Y4PO4Cl (P2/m)

Y4PO4Cl was modelled from Y4AsO4Cl (P2/m; itself made from Tm2O2S by substitution) by replacing As by P.

The geometry is from PBE (VASP, 520 eV cutoff) under symmetry constraints. Single-point runs followed with the hybrid PBE0@PBE (GPAW) and rSCAN (VASP). Values from the machine-learned potential MACE-MPA-0 follow a separate relaxation.

Computing times, on virtual CPUs of a shared server
Method | k-points | One run
PBE (VASP) | 5×8×5 | not given
rSCAN (VASP) | 5×8×5 | not given
PBE0@PBE (GPAW) | 3×4×3 | 6.9 min on 4 CPUs
MACE-MPA-0 | n/a | under 1 s on 1 CPU
One run is the wall time to compute the 10-atom cell from scratch, at fixed geometry with those k-points, plus any analysis of its bands, orbitals and charges, which differs between methods.

The PBE0@PBE k-mesh misses a band edge, which was reached by a step of 0.12 eV along the PBE bands. The formation energy's elemental references include orthorhombic P.

Property | Method and value
Band gap (eV) | PBE gives 1.34, PBE0@PBE gives 2.94, rSCAN gives 1.62
Formation energy (eV/atom) | PBE gives −3.030, MACE-MPA-0 gives −3.104
Volume per atom (Å³) | PBE gives 17.05, MACE-MPA-0 gives 17.11
Bulk modulus (GPa) | MACE-MPA-0 gives 94
Harmonic-mean electron mass (m_e) | PBE gives 0.729

In PBE the gap is indirect; the valence edge is mainly P p and Y d; the conduction edge is mainly Y d.

At 0 K, MACE-MPA-0 finds no imaginary vibration in a supercell of 80 atoms.

data_Y4PO4Cl
_symmetry_space_group_name_H-M 'P2/m'
_symmetry_Int_Tables_number 10
_cell_length_a 6.614
_cell_length_b 3.833
_cell_length_c 6.724
_cell_angle_alpha 90
_cell_angle_beta 90.74
_cell_angle_gamma 90
loop_
_atom_site_label
_atom_site_fract_x
_atom_site_fract_y
_atom_site_fract_z
O1 0.3428 0.5 0.6418
O2 0.1717 0 0.3832
Cl1 0.5 0 0
P1 0 0.5 0
Y1 0.322 0.5 0.3039
Y2 0.1555 0 0.7296